Trigonal Sn3SiC4 from first principles

Sn3SiC4 was derived from Sn3SiGe4 (P3m1; itself made from Ge by substitution) by replacing Ge by C.

Method
PBEsol: plane-wave DFT (VASP), gave the structure
PET-OMat-S: machine-learned potential, relaxed for itself

Computing times, on virtual CPUs of a shared server
Method | k-points | One run
PBEsol (VASP) | 11×11×3 | 2.9 min on 1 CPU
SCAN (VASP) | 11×11×3 | 6.1 min on 1 CPU
PET-OMat-S | n/a | under 1 s on 1 CPU
One run is the wall time to compute the 8-atom cell from scratch, at fixed geometry with those k-points, plus any analysis of its bands, orbitals and charges, which differs between methods.

An atom moved by 1.2 Å as the cell relaxed, so its bonds may not be those that it was built with. The cell's proportions changed by 39% as it relaxed. A machine-learned potential finds that this structure, once disturbed, distorts and gains at least 212 meV per atom. The density of states is a broadened average over interpolated bands, and can be 20% or more from the value at the Fermi level itself. The formation energy's elemental references include diamond-cubic C.

Properties
Formation energy (eV/atom): PBEsol gives 0.763, PET-OMat-S gives 0.775
Volume per atom (Å³): PBEsol gives 14.39, PET-OMat-S gives 15.01
Density of states within 0.4 eV of E_F (states/eV per atom): PBEsol gives 0.22

It has no band gap in PBEsol, and the states at the Fermi level are mainly Sn p and C p.

Stability
At 0 K, PET-OMat-S finds it unstable, with imaginary vibration in a supercell of 32 atoms (down to 115i cm⁻¹). In PBEsol it is unstable against its elements.

Structure
The crystal is trigonal (P3m1). Its primitive cell in POSCAR format:
Sn3SiC4
1.0
3.0671 0 0
-1.5336 2.6562 0
0 0 14.1314
Si C Sn
1 4 3
Direct
0.3333 0.6667 0.1572
0 0 0.3254
0 0 0.0031
0 0 0.1077
0.3333 0.6667 0.2918
0 0 0.4883
0.6667 0.3333 0.7092
0.6667 0.3333 0.9173